Computed properties of Ti4PtAl7 (Pmmm)

Ti4PtAl7 was derived from Ti4CoAl7 (Pmmm; itself made from TiAl2 by substitution) by replacing Co by Pt.

Structure relaxed by PBE in the program VASP. Relaxed separately: the machine-learned potential PET-OMat-S and r2SCAN (VASP).

Computing times, on virtual CPUs of a shared server
Method | k-points | One run
PBE (VASP) | 8×8×3 | 3.6 min on 1 CPU
r2SCAN (VASP) | 8×8×3 | 2.9 min on 16 CPUs
PET-OMat-S | n/a | under 1 s on 1 CPU
One run is the wall time to compute the 12-atom cell from scratch, at fixed geometry with those k-points, plus any analysis of its bands, orbitals and charges, which differs between methods.

The density of states is a broadened average over interpolated bands, and can be 20% or more from the value at the Fermi level itself.

Formation energy (eV/atom): PBE gives −0.528, PET-OMat-S gives −0.533
Volume per atom (Å³): PBE gives 15.79, PET-OMat-S gives 15.77, r2SCAN gives 15.54
Bulk modulus (GPa): PET-OMat-S gives 117
Density of states within 0.4 eV of E_F (states/eV per atom): PBE gives 0.57, r2SCAN gives 0.51

It has no band gap in PBE, and the states at the Fermi level are mainly Ti d. The force field EAM disagrees on the bulk modulus, giving 71 GPa.

At 0 K, PET-OMat-S finds no imaginary vibration in a supercell of 48 atoms.

The crystal is orthorhombic (Pmmm). Its primitive cell in extended XYZ format, in Å:
12
Lattice="3.9102 0 0 0 3.96 0 0 0 12.2395" pbc="T T T"
Al 1.955 0 0
Al 0 1.98 0
Al 1.955 1.98 2.137
Al 1.955 1.98 10.103
Al 1.955 1.98 6.12
Al 0 1.98 8.123
Al 0 1.98 4.116
Ti 1.955 0 4.102
Ti 1.955 0 8.137
Ti 0 0 10.317
Ti 0 0 1.922
Pt 0 0 6.12